Relaxed structures: Mn3GaN

In Mn3GaN, one Ga atom in 7 was replaced by Fe or In. All runs used one cell of 35 atoms, in which the atoms and the lattice relaxed.

Mn3GaN (Pm-3m), spin-polarized, relaxed in PBEsol:
{"group": "Pm-3m", "cell": {"a": 3.723}, "sites": [["Ga", "1a", 0, 0, 0], ["Mn", "3c", 0, 0.5, 0.5], ["N", "1b", 0.5, 0.5, 0.5]]}

Fe substituting for Ga in Mn3GaN (Pm-3m), 1 in 7, spin-polarized, relaxed in PBEsol:
{"group": "R-3", "cell": {"a": 13.938, "c": 6.45}, "sites": [["Fe", "3a", 0, 0, 0], ["Ga", "18f", 0.0476, 0.2377, 0.6677], ["Mn", "9e", 0, 0.5, 0], ["Mn", "18f", 0.024, 0.6195, 0.3325], ["Mn", "18f", 0.0241, 0.1196, 0.3345], ["Mn", "18f", 0.0717, 0.8565, 0.9999], ["N", "3b", 0, 0, 0.5], ["N", "18f", 0.0476, 0.2382, 0.1669]]}

Fe substituting for Ga in Mn3GaN (Pm-3m), 1 in 7, spin-polarized, relaxed in HSE06 (doubtful):
{"group": "R-3", "cell": {"a": 15.347, "c": 7.086}, "sites": [["Fe", "3a", 0, 0, 0], ["Ga", "18f", 0.0484, 0.2394, 0.664], ["Mn", "9e", 0, 0.5, 0], ["Mn", "18f", 0.0223, 0.115, 0.323], ["Mn", "18f", 0.0232, 0.6181, 0.3365], ["Mn", "18f", 0.0681, 0.8618, 0.0017], ["N", "3b", 0, 0, 0.5], ["N", "18f", 0.048, 0.2392, 0.1669]]}

In substituting for Ga in Mn3GaN (Pm-3m), 1 in 7, spin-polarized, relaxed in PBEsol:
35
Lattice="-3.737 -3.7378 3.7375 0.0003 7.4745 3.7367 -7.4735 3.737 -0.0003" pbc="T T T"
In 0 0 0
N -1.868 -1.869 1.869
Mn -5.605 0 1.869
Mn -1.901 0.001 1.905
Mn -7.472 1.832 1.901
N -5.603 1.866 1.871
Mn -3.738 1.864 1.883
N -1.871 1.87 1.87
Mn -5.568 3.737 1.915
Mn -1.883 3.735 1.872
N -5.603 5.608 1.87
Mn -3.737 5.606 1.868
Mn -7.473 5.652 1.905
Mn -5.652 -1.832 3.737
Ga -7.482 -0.002 3.744
Ga -3.744 -0.009 3.738
Mn -9.306 1.901 3.739
Mn -5.61 1.854 3.739
Mn -1.868 1.868 3.737
Ga -7.472 3.744 3.729
Ga -3.738 3.73 3.745
Mn -5.601 5.62 3.735
Mn -1.904 5.573 3.735
Ga -7.466 7.482 3.736
Ga -3.728 7.475 3.73
Mn -5.559 9.306 3.737
Mn -3.737 1.822 5.569
N -5.607 1.865 5.604
Mn -9.327 3.738 5.602
Mn -5.642 3.737 5.559
N -9.339 5.603 5.604
Mn -7.472 5.609 5.591
N -5.607 5.607 5.603
Mn -3.738 5.642 5.573
Mn -9.309 7.472 5.569
